Relaxed structures: TeSe

Films of TeSe with (100) faces were cut to different thicknesses. Each has the bulk's composition, and bare surfaces. Indices refer to the conventional cell of the ordered crystal (C2). On the hexagonal axes of the simpler crystal in which Se and Te aren't told apart, (100) is of the type {0001}. The in-plane lattice was held at the bulk's, and all atoms relaxed.

TeSe (C2), relaxed in PBE (GPAW):
{"group": "C2", "cell": {"a": 13.44, "b": 4.391, "c": 7.778, "beta": 124.94}, "sites": [["Se", "2a", 0, 0.3982, 0], ["Se", "4c", 0.1657, 0.5526, 0.7783], ["Te", "2b", 0, 0.9343, 0.5], ["Te", "4c", 0.1657, 0.0311, 0.2971]]}

The (100) surface of TeSe (C2), 11.0 Å film, relaxed in PBE (GPAW):
12
Lattice="7.7799 0 0 0 4.3904 0 0 0 22.1683" pbc="T T F"
Se 0.909 4.046 6.316
Te 5.391 1.485 6.904
Te 0.251 1.363 7.984
Se 4.089 3.001 8.453
Se 6.929 4.007 9.899
Te 2.986 1.465 10.304
Te 0.746 3.66 11.864
Se 4.583 1.811 12.269
Se 7.423 0.805 13.715
Te 3.481 3.558 14.184
Te 6.121 3.681 15.265
Se 2.823 1.851 15.853

The (100) surface of TeSe (C2), 16.5 Å film, relaxed in PBE (GPAW):
18
Lattice="7.7799 0 0 0 4.3904 0 0 0 27.6804" pbc="T T F"
Se 0.897 4.006 6.431
Te 5.394 1.557 6.864
Te 0.183 1.293 8.093
Se 4.137 3.108 8.409
Se 6.919 3.982 10.063
Te 2.94 1.536 10.18
Te 0.899 3.817 11.96
Se 4.75 1.601 12.071
Se 7.68 1.022 13.84
Te 3.79 3.278 13.84
Se 2.829 1.601 15.61
Te 6.681 3.817 15.72
Te 4.639 1.536 17.5
Se 0.66 3.982 17.617
Se 3.443 3.108 19.271
Te 7.397 1.293 19.587
Te 2.186 1.557 20.816
Se 6.682 4.006 21.25

The (100) surface of TeSe (C2), 22.0 Å film, relaxed in PBE (GPAW):
24
Lattice="7.7799 0 0 0 4.3904 0 0 0 33.1924" pbc="T T F"
Se 0.882 4.002 6.436
Te 5.372 1.569 6.864
Te 0.164 1.288 8.097
Se 4.127 3.124 8.413
Se 6.902 3.976 10.063
Te 2.92 1.552 10.181
Te 0.894 3.812 11.953
Se 4.716 1.638 12.089
Se 7.663 1.01 13.816
Te 3.78 3.324 13.866
Se 2.879 1.658 15.689
Te 6.648 3.78 15.658
Te 4.778 1.584 17.534
Se 0.767 3.854 17.503
Te 7.646 1.129 19.326
Se 3.763 3.205 19.376
Se 6.71 3.833 21.103
Te 2.752 1.617 21.24
Te 0.727 3.747 23.011
Se 4.524 1.78 23.13
Se 7.299 0.929 24.78
Te 3.483 3.483 25.096
Te 6.054 3.764 26.329
Se 2.765 1.806 26.756
